Trigonal Ca2CdZnSe4 from first principles

This crystal was built from Mg2CdZnS4 (R3m; itself made from CdS by substitution) by replacing S by Se, then replacing Mg by Ca.

We optimised the atoms and lattice with plane-wave r2SCAN in our DFT code, keeping the symmetry. For comparison we relaxed it with the hybrid HSE06 (VASP) and PBEsol (our DFT code).

Computing times, on virtual CPUs of a shared AMD EPYC server
Method | k-points | One run
r2SCAN (our DFT code) | 7×7×7 | 2.1 min on 1 CPU
PBEsol (our DFT code) | 7×7×7 | 77 s on 1 CPU
r2SCAN+D4 (our DFT code) | 7×7×7 | 72 s on 1 CPU
MS-PBEl (VASP) | 7×7×7 | not given
DD-r2SCANH (our DFT code) | 4×4×4 | 80 s on 4 CPUs
HSE06 (VASP) | 4×4×4 | not given
One run is the wall time to compute the 8-atom cell from scratch, at fixed geometry with those k-points, plus any analysis of its bands, orbitals and charges, which differs between methods. One run of DD-r2SCANH (our DFT code) leaves out the run for its permittivity. Semilocal runs correct the energies, forces and stresses of HSE06 (VASP) for a coarse k-mesh, and a single run's time leaves them out.

The HSE06 k-mesh is coarse, which can put its gap about 0.05 eV off.

The crystal is trigonal (R3m). Its primitive cell in fractional coordinates:
a, b, c = 4.361, 4.361, 14.926 Å; α, β, γ = 98.4°, 98.4°, 60°
Ca 0.0017 0.0017 0.005
Ca 0.4971 0.4971 0.4913
Se 0.1895 0.1895 0.5686
Se 0.9369 0.9369 0.8108
Se 0.694 0.694 0.0821
Se 0.4321 0.4321 0.2962
Zn 0.7494 0.7494 0.2481
Cd 0.2493 0.2493 0.7479

Ca has 4 Se at 2.76 to 2.87 Å; Zn has 4 Se at 2.44 to 2.62 Å; Cd has 4 Se at 2.64 to 2.68 Å.

At 0 K, r2SCAN finds a vibration that is very soft or unstable.

Property | r2SCAN | HSE06 | PBEsol
Band gap (eV) | 1.67 | 2.11 | 1.14
Formation energy (eV/atom) | −1.331 | −1.298 | −1.098
Volume per atom (Å³) | 30.29 | 30.61 | 29.51
Harmonic-mean electron mass (m_e) | 0.176 | 0.179 | 0.142
Harmonic-mean hole mass (m_e) | 0.54 | 0.52 | 0.45
Long-wavelength refractive index | 2.24 | n/a | n/a

In r2SCAN the gap is direct; the valence edge is mainly Se p. The hybrid DD-r2SCANH in our DFT code disagrees on the band gap, giving 2.76 eV.